Relaxed structures: Sr2ZrTiO6

Films of Sr2ZrTiO6 with (100) faces were cut to different thicknesses. Each has the bulk's composition, and bare surfaces. The in-plane lattice was held at the bulk's, and all atoms relaxed.

The (100) surface of Sr2ZrTiO6 (I4/m), 5.6 Å film, relaxed in PBEsol (GPAW):
20
Lattice="8.0783 0 0 0 5.6148 0 0 0 18.1926" pbc="T T F"
O 4.039 1.271 6.71
O 0 4.196 6.82
Sr 2.011 5.566 7.37
Sr 6.067 5.566 7.37
Zr 4.039 2.587 8.095
Ti 0 2.988 8.114
O 1.974 2.818 8.175
O 6.104 2.818 8.175
O 0 1.04 8.264
O 4.039 4.649 8.376
O 0 3.773 9.816
O 4.039 1.768 9.929
O 2.065 5.605 10.018
O 6.013 5.605 10.018
Zr 0 0.22 10.098
Ti 4.039 5.434 10.079
Sr 2.028 2.856 10.822
Sr 6.05 2.856 10.822
O 4.039 4.226 11.372
O 0 1.536 11.483

The (100) surface of Sr2ZrTiO6 (I4/m), 8.4 Å film, relaxed in PBEsol (GPAW):
30
Lattice="8.0783 0 0 0 5.6148 0 0 0 21.0018" pbc="T T F"
O 4.039 0.953 6.688
O 0 4.366 6.757
Zr 4.039 2.568 7.709
O 1.97 2.766 7.747
O 6.109 2.766 7.747
Sr 2.004 5.552 7.674
Sr 6.074 5.552 7.674
Ti 0 2.971 7.838
O 0 1.062 8.697
O 4.039 4.495 8.867
O 4.039 1.641 9.436
O 0 3.835 9.457
Zr 0 0 10.501
O 2.07 0 10.501
Ti 4.039 0 10.501
O 6.008 0 10.501
Sr 2.085 2.807 10.501
Sr 5.993 2.807 10.501
O 0 1.78 11.545
O 4.039 3.974 11.566
O 4.039 1.119 12.134
O 0 4.553 12.305
Ti 0 2.644 13.164
Sr 2.004 0.063 13.328
Sr 6.074 0.063 13.328
O 1.97 2.849 13.255
O 6.109 2.849 13.255
Zr 4.039 3.047 13.293
O 0 1.248 14.245
O 4.039 4.662 14.314

The (100) surface of Sr2ZrTiO6 (I4/m), 11.2 Å film, relaxed in PBEsol (GPAW):
40
Lattice="8.0783 0 0 0 5.6148 0 0 0 23.8111" pbc="T T F"
O 4.039 0.924 6.706
O 0 4.364 6.731
Sr 1.996 5.529 7.65
Sr 6.083 5.529 7.65
Zr 4.039 2.526 7.747
O 1.973 2.771 7.755
O 6.105 2.771 7.755
Ti 0 2.985 7.836
O 0 1.072 8.67
O 4.039 4.488 8.854
O 0 3.854 9.44
O 4.039 1.632 9.477
Zr 0 0.085 10.468
Sr 2.044 2.801 10.549
Sr 6.034 2.801 10.549
Ti 4.039 5.499 10.457
O 2.071 5.597 10.487
O 6.007 5.597 10.487
O 4.039 3.979 11.617
O 0 1.707 11.668
O 4.039 1.1 12.143
O 0 4.443 12.194
Sr 1.995 0.006 13.262
Sr 6.083 0.006 13.262
Zr 4.039 2.722 13.343
O 1.968 2.825 13.324
O 6.111 2.825 13.324
Ti 0 2.923 13.354
O 0 1.175 14.334
O 4.039 4.568 14.371
O 0 3.934 14.957
O 4.039 1.736 15.141
Ti 4.039 5.437 15.975
O 2.066 0.037 16.056
O 6.013 0.037 16.056
Zr 0 0.281 16.064
Sr 2.044 2.893 16.161
Sr 6.035 2.893 16.161
O 0 1.884 17.105
O 4.039 4.058 17.08
